Crystal record: BaPb2S3 (P-3m1)

BaPb2S3 was derived from BaSr2S3 (P-3m1; itself made from SrS by substitution) by replacing Sr by Pb.

How was it computed?
Structure relaxed by PBEsol in the program Quantum ESPRESSO. Also run on that structure: G0W0@PBE (ABINIT). Relaxed separately: the machine-learned potential PET-OMat-S.

Computing times, on virtual CPUs of a shared server
Method | k-points | One run
PBEsol (Quantum ESPRESSO) | 6×6×2 | not given
GLLB-SC (GPAW) | 6×6×2 | 21 s on 2 CPUs
PBE0@PBE (GPAW) | 4×4×1 | 33 s on 2 CPUs
G0W0@PBE (ABINIT) | 3×3×1 | not given
PET-OMat-S | n/a | under 1 s on 1 CPU
One run is the wall time to compute the 6-atom cell from scratch, at fixed geometry with those k-points, plus any analysis of its bands, orbitals and charges, which differs between methods.

The G0W0@PBE gap is rough, as its k-mesh is coarse. Spin-orbit coupling is left out of the properties listed below, though the crystal holds Pb. The formation energy's elemental references include the S8 molecule.

Where are the atoms?
{"space_group": "P-3m1 (No. 164)", "abc_angstrom": [4.288, 4.288, 10.458], "angles": [90, 90, 120], "sites": [["S", "2d", 0.3333, 0.6667, 0.1788], ["S", "1b", 0, 0, 0.5], ["Pb", "2d", 0.6667, 0.3333, 0.3409], ["Ba", "1a", 0, 0, 0]]}

What does the calculation predict?
Property | PBEsol | G0W0@PBE | PET-OMat-S
Band gap (eV) | 1.09 | 1.79 | n/a
Formation energy (eV/atom) | −1.069 | n/a | −1.049
Volume per atom (Å³) | 27.75 | n/a | 29.23
Bulk modulus (GPa) | 55 | n/a | 47
Harmonic-mean electron mass (m_e) | 0.232 | n/a | n/a

In PBEsol the gap is direct; the valence edge is mainly S p and Pb s; the conduction edge is mainly Pb p and S s. The hybrid PBE0@PBE in the program GPAW disagrees on the band gap, giving 2.34 eV. GLLB-SC in the program GPAW disagrees on the band gap, giving 2.31 eV.

What is known of its stability?
At 0 K, PBEsol finds no imaginary vibration at the zone centre.